Relaxed structures: Ga7AlN2P6

In Ga7AlN2P6, one N atom in 6 (next to 3 Al and 1 Ga) was replaced by C or Si. All runs used one cell of 48 atoms, in which the atoms and the lattice relaxed.

Ga7AlN2P6 (Cm), relaxed in PBE:
{"group": "Cm", "cell": {"a": 6.455, "b": 3.727, "c": 24.552, "beta": 95.03}, "sites": [["Al", "2a", 0.2513, 0, 0.754], ["Ga", "2a", 0.0063, 0.5, 0.5187], ["Ga", "2a", 0.1182, 0.5, 0.8547], ["Ga", "2a", 0.1287, 0, 0.386], ["Ga", "2a", 0.2511, 0.5, 0.2534], ["Ga", "2a", 0.3736, 0, 0.1208], ["Ga", "2a", 0.3737, 0.5, 0.6211], ["Ga", "2a", 0.496, 0.5, 0.9881], ["N", "2a", 0.0912, 0.5, 0.7736], ["N", "2a", 0.3468, 0.5, 0.5402], ["P", "2a", 0.0963, 0, 0.289], ["P", "2a", 0.2188, 0.5, 0.1565], ["P", "2a", 0.2191, 0, 0.6574], ["P", "2a", 0.3413, 0, 0.0239], ["P", "2a", 0.4638, 0.5, 0.8915], ["P", "2a", 0.4737, 0, 0.4212]]}

C substituting for N (next to 3 Al and 1 Ga) in Ga7AlN2P6 (Cm), 1 in 6, relaxed in PBE:
48
Lattice="-0.0005 6.4337 0.0003 5.5711 3.2165 0.0005 -1.8588 -1.0732 -24.6233" pbc="T T T"
Ga 0.006 2.148 -24.343
Ga 1.845 5.365 -24.343
Ga 3.711 8.566 -24.343
P -0.001 2.144 -21.996
P 3.713 2.143 -21.996
P 1.855 5.361 -21.996
Ga 1.855 1.071 -21.018
Ga -0.003 4.288 -21.018
Ga 3.711 4.287 -21.008
N 1.856 1.072 -19.052
N -0.001 4.288 -19.052
C 3.713 4.288 -19.028
Al -0.024 0.013 -18.586
Al 1.878 3.229 -18.587
Al 3.713 6.406 -18.586
P 1.842 3.208 -16.176
P 0.014 6.425 -16.176
P 3.713 6.45 -16.176
Ga -0.01 2.139 -15.259
Ga 3.713 2.154 -15.258
Ga 1.864 5.356 -15.258
N -0.007 2.14 -13.273
N 3.714 2.152 -13.273
N 1.863 5.357 -13.273
Ga 1.857 1.072 -12.76
Ga -0.001 4.289 -12.76
Ga 3.714 4.289 -12.752
P 1.856 1.072 -10.366
P -0.001 4.289 -10.366
P 3.714 4.289 -10.36
Ga 1.856 3.216 -9.494
Ga 0 6.432 -9.494
Ga 3.713 6.434 -9.494
P 1.857 3.217 -7.121
P -0.001 6.432 -7.121
P 3.712 6.434 -7.121
Ga -0.001 2.144 -6.24
Ga 3.713 2.144 -6.235
Ga 1.856 5.361 -6.235
P -0.001 2.144 -3.876
P 3.714 2.144 -3.869
P 1.856 5.361 -3.869
Ga 1.854 1.073 -2.98
Ga -0.001 4.286 -2.98
Ga 3.715 4.29 -2.979
P 1.85 1.076 -0.621
P -0.001 4.281 -0.621
P 3.72 4.292 -0.62

Si substituting for N (next to 3 Al and 1 Ga) in Ga7AlN2P6 (Cm), 1 in 6, spin-polarized, relaxed in PBE:
48
Lattice="0 6.5138 0.0001 5.6411 3.2569 0.0002 -1.8812 -1.0861 -24.5651" pbc="T T T"
Ga 0.025 2.185 -24.342
Ga 1.852 5.442 -24.342
Ga 3.759 8.653 -24.342
P 0.042 2.195 -21.968
P 1.834 5.453 -21.969
P 3.759 8.633 -21.969
Ga 3.758 4.341 -21.303
Ga 1.879 1.085 -21.003
Ga -0.002 4.341 -21.003
N 1.879 1.085 -18.993
N -0.001 4.342 -18.993
Si 3.76 4.342 -18.889
Al 1.578 3.082 -18.495
Al 0.301 6.339 -18.494
Al 3.76 6.861 -18.494
P 1.85 3.239 -16.098
P 0.032 6.496 -16.097
P 3.762 6.55 -16.097
Ga -0.013 2.164 -15.189
Ga 3.762 2.187 -15.189
Ga 1.895 5.421 -15.189
N -0.021 2.159 -13.214
N 3.761 2.197 -13.214
N 1.903 5.416 -13.214
Ga 1.88 1.086 -12.702
Ga 0.001 4.342 -12.702
Ga 3.761 4.343 -12.682
P 1.88 1.086 -10.312
P 0 4.342 -10.312
P 3.761 4.343 -10.298
Ga 1.88 3.257 -9.465
Ga 0.001 6.512 -9.465
Ga 3.76 6.516 -9.465
P 1.881 3.257 -7.088
P 0.001 6.511 -7.088
P 3.759 6.516 -7.088
Ga -0.001 2.171 -6.244
Ga 3.761 2.172 -6.233
Ga 1.881 5.428 -6.233
P -0.001 2.171 -3.872
P 3.76 2.171 -3.855
P 1.88 5.428 -3.855
Ga 1.875 1.088 -3.008
Ga 0 4.336 -3.008
Ga 3.766 4.345 -3.007
P 1.86 1.096 -0.633
P -0.001 4.32 -0.633
P 3.779 4.353 -0.633
